Monoclinic In2Ga4PSbAs4 from first principles

This crystal was modelled from In2Ga4PAs5 (Pm; itself made from GaAs by substitution) by replacing 20% of the As by Sb in an ordered pattern.

How was it computed?
Structure relaxed by PBE in the program VASP. Relaxed separately: the machine-learned potential SevenNet-l3i5.

Computing times, on virtual CPUs of a shared server
Method | k-points | One run
PBE (VASP) | 4×6×3 | 4.9 min on 2 CPUs
SevenNet-l3i5 | n/a | under 1 s on 1 CPU
One run is the wall time to compute the 12-atom cell from scratch, at fixed geometry with those k-points, plus any analysis of its bands, orbitals and charges, which differs between methods.

The formation energy's elemental references include orthorhombic P.

What does the calculation predict?
Formation energy (eV/atom): PBE gives −0.260, SevenNet-l3i5 gives −0.274
Volume per atom (Å³): PBE gives 26.15, SevenNet-l3i5 gives 26.06
Bulk modulus (GPa): SevenNet-l3i5 gives 53

It has no band gap in PBE.

What is known of its stability?
At 0 K, SevenNet-l3i5 finds no imaginary vibration in a supercell of 24 atoms. Its PBE energy of mixing from In2Ga4PAs5 and In2Ga4PSb5 in the Pm structure is +12 meV/atom.

Where are the atoms?
data_In2Ga4PSbAs4
_symmetry_space_group_name_H-M 'Pm'
_symmetry_Int_Tables_number 6
_cell_length_a 7.286
_cell_length_b 4.2
_cell_length_c 10.256
_cell_angle_alpha 90
_cell_angle_beta 90.23
_cell_angle_gamma 90
loop_
_atom_site_label
_atom_site_fract_x
_atom_site_fract_y
_atom_site_fract_z
P1 0.9848 0 0.7627
Ga1 0.9915 0 0.9987
Ga2 0.5023 0.5 0.0063
Ga3 0.6911 0 0.6598
Ga4 0.8359 0.5 0.3282
Sb1 0.5145 0.5 0.748
As1 0.6864 0 0.4148
As2 0.8326 0.5 0.0844
As3 0.1509 0.5 0.4166
As4 0.3291 0 0.0728
In1 0.1451 0.5 0.6744
In2 0.336 0 0.3334